HfNb2TiSi8 (Amm2)

This crystal was derived from HfZr2TiSi8 (Amm2; itself made from TiSi2 by substitution) by replacing Zr by Nb.

We optimised the atoms and lattice with plane-wave PBEsol in GPAW, keeping the symmetry. For comparison we relaxed it with the machine-learned potential MACE-MPA-0.

Computing times, on virtual CPUs of a shared server
Method | k-points | One run
PBEsol (GPAW) | 8×8×4 | 2.1 min on 8 CPUs
r2SCAN (VASP) | 8×8×4 | not given
MACE-MPA-0 | n/a | under 1 s on 1 CPU
One run is the wall time to compute the 12-atom cell from scratch, at fixed geometry with those k-points, plus any analysis of its bands, orbitals and charges, which differs between methods.

The density of states is a broadened average over interpolated bands, and can be 20% or more from the value at the Fermi level itself.

The crystal is orthorhombic (Amm2). Its primitive cell in POSCAR format:
HfNb2TiSi8
1.0
0 3.5691 0
0 -1.7846 -6.9354
-7.1954 0 0
Si Ti Nb Hf
8 1 2 1
Direct
0.5582 0.1163 0.5
0.4408 0.8815 0.258
0.253 0.506 0.5
0.7505 0.5011 0.2534
0.5569 0.1139 0
0.4408 0.8815 0.742
0.2476 0.4951 0
0.7505 0.5011 0.7466
0.8939 0.7878 0.5
0.1058 0.2116 0.252
0.1058 0.2116 0.748
0.8962 0.7925 0

Property | PBEsol | MACE-MPA-0
Formation energy (eV/atom) | −0.564 | −0.502
Volume per atom (Å³) | 14.84 | 15.12
Bulk modulus (GPa) | n/a | 166
Density of states within 0.4 eV of E_F (states/eV per atom) | 0.41 | n/a

It has no band gap in PBEsol, and the states at the Fermi level are mainly Nb d, Ti d and Si p.

At 0 K, MACE-MPA-0 finds no imaginary vibration in a supercell of 24 atoms.